Orthorhombic Pt3Zn3In2 from first principles

Pt3Zn3In2 was modelled from Pt3Zn3Sn2 (Pmm2; itself made from Ag3Sn by substitution) by replacing Sn by In.

GPAW relaxed the cell in PBEsol, with GPAW's PBE PAW data sets, plane waves to 550 eV, Gaussian smearing of 0.1 eV. A copy was also relaxed with the machine-learned potential PET-OMAD-S and PBE (VASP).

Computing times, on virtual CPUs of a shared server
Method | k-points | One run
PBEsol (GPAW) | 10×7×7 | 5.1 min on 8 CPUs
PBE (VASP) | 10×7×7 | not given
r2SCAN+rVV10 (VASP) | 10×7×7 | not given
PET-OMAD-S | n/a | under 1 s on 1 CPU
One run is the wall time to compute the 8-atom cell from scratch, at fixed geometry with those k-points, plus any analysis of its bands, orbitals and charges, which differs between methods.

The density of states is a broadened average over interpolated bands, and can be 20% or more from the value at the Fermi level itself.

data_Pt3Zn3In2
_symmetry_space_group_name_H-M 'Pmm2'
_symmetry_Int_Tables_number 25
_cell_length_a 4.242
_cell_length_b 5.708
_cell_length_c 5.307
_cell_angle_alpha 90
_cell_angle_beta 90
_cell_angle_gamma 90
loop_
_atom_site_label
_atom_site_fract_x
_atom_site_fract_y
_atom_site_fract_z
Zn1 0 0.5 0.2666
Zn2 0 0.2388 0.8543
In1 0 0 0.3612
In2 0.5 0.5 0.6412
Pt1 0.5 0 0.6957
Pt2 0.5 0.2514 0.1634

At 0 K, PET-OMAD-S finds it unstable, with imaginary vibration at the zone centre (down to 27i cm⁻¹).

Method | Formation energy (eV/atom) | Volume per atom (Å³) | Density of states at E_F (states/eV per atom)
PBEsol | −0.339 | 16.06 | 0.31
PET-OMAD-S | −0.323 | 16.15 | n/a
PBE | −0.318 | 17.09 | 0.33

It has no band gap in PBEsol.